Relaxed structures: CaVO3

In CaVO3, every V atom was replaced by Cr, Mn, Nb or Ru. Each began in the structure of CaVO3, and the atoms and the lattice relaxed within its symmetry.

CaVO3 (Pm-3m), spin-polarized, unstable to distortion according to a learned potential, relaxed in optB88-vdW (VASP) (doubtful):
{"group": "Pm-3m", "cell": {"a": 3.788}, "sites": [["Ca", "1a", 0, 0, 0], ["O", "3c", 0, 0.5, 0.5], ["V", "1b", 0.5, 0.5, 0.5]]}

CaVO3 (Pm-3m), spin-polarized, unstable to distortion according to a learned potential, relaxed in SCAN+rVV10 (VASP):
{"group": "Pm-3m", "cell": {"a": 3.774}, "sites": [["Ca", "1a", 0, 0, 0], ["O", "3c", 0, 0.5, 0.5], ["V", "1b", 0.5, 0.5, 0.5]]}

CaVO3 (Pm-3m), spin-polarized, unstable to distortion according to a learned potential, relaxed in HSE06 (our DFT code):
{"group": "Pm-3m", "cell": {"a": 3.767}, "sites": [["Ca", "1a", 0, 0, 0], ["O", "3c", 0, 0.5, 0.5], ["V", "1b", 0.5, 0.5, 0.5]]}

CaCrO3 (Pm-3m), spin-polarized, not the ground state, unstable to distortion according to a learned potential, relaxed in r2SCAN (our DFT code):
{"group": "Pm-3m", "cell": {"a": 3.751}, "sites": [["Ca", "1a", 0, 0, 0], ["Cr", "1b", 0.5, 0.5, 0.5], ["O", "3c", 0, 0.5, 0.5]]}

CaCrO3 (Pm-3m), spin-polarized, not the ground state, unstable to distortion according to a learned potential, relaxed in PBEsol (our DFT code):
{"group": "Pm-3m", "cell": {"a": 3.719}, "sites": [["Ca", "1a", 0, 0, 0], ["Cr", "1b", 0.5, 0.5, 0.5], ["O", "3c", 0, 0.5, 0.5]]}

CaCrO3 (Pm-3m), spin-polarized, not the ground state, unstable to distortion according to a learned potential, relaxed in optB88-vdW (VASP):
{"group": "Pm-3m", "cell": {"a": 3.766}, "sites": [["Ca", "1a", 0, 0, 0], ["Cr", "1b", 0.5, 0.5, 0.5], ["O", "3c", 0, 0.5, 0.5]]}

CaCrO3 (Pm-3m), spin-polarized, not the ground state, unstable to distortion according to a learned potential, relaxed in r2SCAN+rVV10 (our DFT code):
{"group": "Pm-3m", "cell": {"a": 3.741}, "sites": [["Ca", "1a", 0, 0, 0], ["Cr", "1b", 0.5, 0.5, 0.5], ["O", "3c", 0, 0.5, 0.5]]}

CaCrO3 (Pm-3m), spin-polarized, not the ground state, unstable to distortion according to a learned potential, relaxed in SCAN+rVV10 (VASP):
{"group": "Pm-3m", "cell": {"a": 3.751}, "sites": [["Ca", "1a", 0, 0, 0], ["Cr", "1b", 0.5, 0.5, 0.5], ["O", "3c", 0, 0.5, 0.5]]}

CaMnO3 (Pm-3m), spin-polarized, not the ground state, unstable to distortion according to a learned potential, relaxed in r2SCAN (our DFT code):
{"group": "Pm-3m", "cell": {"a": 3.731}, "sites": [["Ca", "1a", 0, 0, 0], ["Mn", "1b", 0.5, 0.5, 0.5], ["O", "3c", 0, 0.5, 0.5]]}

CaMnO3 (Pm-3m), spin-polarized, not the ground state, unstable to distortion according to a learned potential, relaxed in PBEsol (our DFT code):
{"group": "Pm-3m", "cell": {"a": 3.718}, "sites": [["Ca", "1a", 0, 0, 0], ["Mn", "1b", 0.5, 0.5, 0.5], ["O", "3c", 0, 0.5, 0.5]]}

CaMnO3 (Pm-3m), spin-polarized, not the ground state, unstable to distortion according to a learned potential, relaxed in optB88-vdW (VASP):
{"group": "Pm-3m", "cell": {"a": 3.752}, "sites": [["Ca", "1a", 0, 0, 0], ["Mn", "1b", 0.5, 0.5, 0.5], ["O", "3c", 0, 0.5, 0.5]]}

CaMnO3 (Pm-3m), spin-polarized, not the ground state, unstable to distortion according to a learned potential, relaxed in r2SCAN+rVV10 (our DFT code):
{"group": "Pm-3m", "cell": {"a": 3.721}, "sites": [["Ca", "1a", 0, 0, 0], ["Mn", "1b", 0.5, 0.5, 0.5], ["O", "3c", 0, 0.5, 0.5]]}

CaMnO3 (Pm-3m), spin-polarized, not the ground state, unstable to distortion according to a learned potential, relaxed in SCAN+rVV10 (VASP):
{"group": "Pm-3m", "cell": {"a": 3.727}, "sites": [["Ca", "1a", 0, 0, 0], ["Mn", "1b", 0.5, 0.5, 0.5], ["O", "3c", 0, 0.5, 0.5]]}

CaMnO3 (Pm-3m), spin-polarized, not the ground state, unstable to distortion according to a learned potential, relaxed in HSE12s (our DFT code):
{"group": "Pm-3m", "cell": {"a": 3.702}, "sites": [["Ca", "1a", 0, 0, 0], ["Mn", "1b", 0.5, 0.5, 0.5], ["O", "3c", 0, 0.5, 0.5]]}

CaMnO3 (Pm-3m), spin-polarized, not the ground state, unstable to distortion according to a learned potential, relaxed in HSE06 (our DFT code):
{"group": "Pm-3m", "cell": {"a": 3.72}, "sites": [["Ca", "1a", 0, 0, 0], ["Mn", "1b", 0.5, 0.5, 0.5], ["O", "3c", 0, 0.5, 0.5]]}

CaNbO3 (Pm-3m), unstable to distortion according to a learned potential, relaxed in r2SCAN (our DFT code):
{"group": "Pm-3m", "cell": {"a": 3.997}, "sites": [["Ca", "1a", 0, 0, 0], ["Nb", "1b", 0.5, 0.5, 0.5], ["O", "3c", 0, 0.5, 0.5]]}

CaNbO3 (Pm-3m), unstable to distortion according to a learned potential, relaxed in optB88-vdW (VASP):
{"group": "Pm-3m", "cell": {"a": 4.009}, "sites": [["Ca", "1a", 0, 0, 0], ["Nb", "1b", 0.5, 0.5, 0.5], ["O", "3c", 0, 0.5, 0.5]]}

CaNbO3 (Pm-3m), unstable to distortion according to a learned potential, relaxed in r2SCAN+rVV10 (our DFT code):
{"group": "Pm-3m", "cell": {"a": 3.988}, "sites": [["Ca", "1a", 0, 0, 0], ["Nb", "1b", 0.5, 0.5, 0.5], ["O", "3c", 0, 0.5, 0.5]]}

CaNbO3 (Pm-3m), unstable to distortion according to a learned potential, relaxed in SCAN+rVV10 (VASP):
{"group": "Pm-3m", "cell": {"a": 3.984}, "sites": [["Ca", "1a", 0, 0, 0], ["Nb", "1b", 0.5, 0.5, 0.5], ["O", "3c", 0, 0.5, 0.5]]}

CaNbO3 (Pm-3m), unstable to distortion according to a learned potential, relaxed in HSE06 (our DFT code):
{"group": "Pm-3m", "cell": {"a": 3.983}, "sites": [["Ca", "1a", 0, 0, 0], ["Nb", "1b", 0.5, 0.5, 0.5], ["O", "3c", 0, 0.5, 0.5]]}

CaRuO3 (Pm-3m), spin-polarized, unstable to distortion according to a learned potential, relaxed in r2SCAN (our DFT code):
{"group": "Pm-3m", "cell": {"a": 3.891}, "sites": [["Ca", "1a", 0, 0, 0], ["O", "3c", 0, 0.5, 0.5], ["Ru", "1b", 0.5, 0.5, 0.5]]}

CaRuO3 (Pm-3m), spin-polarized, unstable to distortion according to a learned potential, relaxed in optB88-vdW (VASP) (doubtful):
{"group": "Pm-3m", "cell": {"a": 3.901}, "sites": [["Ca", "1a", 0, 0, 0], ["O", "3c", 0, 0.5, 0.5], ["Ru", "1b", 0.5, 0.5, 0.5]]}

CaRuO3 (Pm-3m), spin-polarized, unstable to distortion according to a learned potential, relaxed in r2SCAN+rVV10 (our DFT code):
{"group": "Pm-3m", "cell": {"a": 3.88}, "sites": [["Ca", "1a", 0, 0, 0], ["O", "3c", 0, 0.5, 0.5], ["Ru", "1b", 0.5, 0.5, 0.5]]}

CaRuO3 (Pm-3m), spin-polarized, unstable to distortion according to a learned potential, relaxed in SCAN+rVV10 (VASP):
{"group": "Pm-3m", "cell": {"a": 3.883}, "sites": [["Ca", "1a", 0, 0, 0], ["O", "3c", 0, 0.5, 0.5], ["Ru", "1b", 0.5, 0.5, 0.5]]}

CaRuO3 (Pm-3m), spin-polarized, unstable to distortion according to a learned potential, relaxed in HSE12s (our DFT code):
{"group": "Pm-3m", "cell": {"a": 3.853}, "sites": [["Ca", "1a", 0, 0, 0], ["O", "3c", 0, 0.5, 0.5], ["Ru", "1b", 0.5, 0.5, 0.5]]}

CaRuO3 (Pm-3m), spin-polarized, unstable to distortion according to a learned potential, relaxed in HSE06 (our DFT code):
{"group": "Pm-3m", "cell": {"a": 3.87}, "sites": [["Ca", "1a", 0, 0, 0], ["O", "3c", 0, 0.5, 0.5], ["Ru", "1b", 0.5, 0.5, 0.5]]}

CaNbO3 (Pm-3m), held on the lattice of CaVO3, relaxed in r2SCAN (our DFT code):
{"group": "Pm-3m", "cell": {"a": 3.78}, "sites": [["Ca", "1a", 0, 0, 0], ["Nb", "1b", 0.5, 0.5, 0.5], ["O", "3c", 0, 0.5, 0.5]]}

CaNbO3 (Pm-3m), held on the lattice of CaVO3, relaxed in PBEsol (our DFT code):
{"group": "Pm-3m", "cell": {"a": 3.755}, "sites": [["Ca", "1a", 0, 0, 0], ["Nb", "1b", 0.5, 0.5, 0.5], ["O", "3c", 0, 0.5, 0.5]]}

CaNbO3 (Pm-3m), held on the lattice of CaVO3, relaxed in optB88-vdW (VASP):
{"group": "Pm-3m", "cell": {"a": 3.788}, "sites": [["Ca", "1a", 0, 0, 0], ["Nb", "1b", 0.5, 0.5, 0.5], ["O", "3c", 0, 0.5, 0.5]]}

CaNbO3 (Pm-3m), held on the lattice of CaVO3, relaxed in r2SCAN+rVV10 (our DFT code):
{"group": "Pm-3m", "cell": {"a": 3.77}, "sites": [["Ca", "1a", 0, 0, 0], ["Nb", "1b", 0.5, 0.5, 0.5], ["O", "3c", 0, 0.5, 0.5]]}

CaNbO3 (Pm-3m), held on the lattice of CaVO3, relaxed in SCAN+rVV10 (VASP):
{"group": "Pm-3m", "cell": {"a": 3.774}, "sites": [["Ca", "1a", 0, 0, 0], ["Nb", "1b", 0.5, 0.5, 0.5], ["O", "3c", 0, 0.5, 0.5]]}

CaNbO3 (Pm-3m), held on the lattice of CaVO3, relaxed in HSE06 (our DFT code):
{"group": "Pm-3m", "cell": {"a": 3.767}, "sites": [["Ca", "1a", 0, 0, 0], ["Nb", "1b", 0.5, 0.5, 0.5], ["O", "3c", 0, 0.5, 0.5]]}
